Relaxed structures: Ag

Films of Ag with (0001) faces were cut to different thicknesses. Each has the bulk's composition, and bare surfaces. The in-plane lattice was held at the bulk's, and all atoms relaxed.

The (0001) surface of Ag (P63/mmc), 4.7 Å film, relaxed in WC (GPAW):
2
Lattice="2.8704 0 0 -1.4352 2.4858 0 0 0 15.3686" pbc="T T F"
Ag 0 1.657 6.5
Ag 1.435 0.829 8.868

The (0001) surface of Ag (P63/mmc), 4.7 Å film, relaxed in LDA (CP2K):
2
Lattice="2.8456 0 0 -1.4228 2.4643 0 0 0 15.3686" pbc="T T F"
Ag 0 1.643 6.515
Ag 1.423 0.821 8.854

The (0001) surface of Ag (P63/mmc), 7.1 Å film, relaxed in WC (GPAW):
3
Lattice="2.8704 0 0 -1.4352 2.4858 0 0 0 17.7373" pbc="T T F"
Ag 0 1.657 6.539
Ag 1.435 0.829 8.869
Ag 0 1.657 11.198

The (0001) surface of Ag (P63/mmc), 7.1 Å film, relaxed in LDA (CP2K):
3
Lattice="2.8456 0 0 -1.4228 2.4643 0 0 0 17.7373" pbc="T T F"
Ag 0 1.643 6.561
Ag 1.423 0.821 8.869
Ag 0 1.643 11.176

The (0001) surface of Ag (P63/mmc), 9.5 Å film, relaxed in WC (GPAW):
4
Lattice="2.8704 0 0 -1.4352 2.4858 0 0 0 20.1059" pbc="T T F"
Ag 0 1.657 6.549
Ag 1.435 0.829 8.887
Ag 0 1.657 11.218
Ag 1.435 0.829 13.557

The (0001) surface of Ag (P63/mmc), 9.5 Å film, relaxed in LDA (CP2K):
4
Lattice="2.8456 0 0 -1.4228 2.4643 0 0 0 20.1059" pbc="T T F"
Ag 0 1.643 6.583
Ag 1.423 0.821 8.898
Ag 0 1.643 11.208
Ag 1.423 0.821 13.523

The (0001) surface of Ag (P63/mmc), 11.8 Å film, relaxed in WC (GPAW):
5
Lattice="2.8704 0 0 -1.4352 2.4858 0 0 0 22.4746" pbc="T T F"
Ag 0 1.657 6.548
Ag 1.435 0.829 8.897
Ag 0 1.657 11.237
Ag 1.435 0.829 13.578
Ag 0 1.657 15.926

The (0001) surface of Ag (P63/mmc), 11.8 Å film, relaxed in LDA (CP2K):
5
Lattice="2.8456 0 0 -1.4228 2.4643 0 0 0 22.4746" pbc="T T F"
Ag 0 1.643 6.594
Ag 1.423 0.821 8.917
Ag 0 1.643 11.237
Ag 1.423 0.821 13.557
Ag 0 1.643 15.88
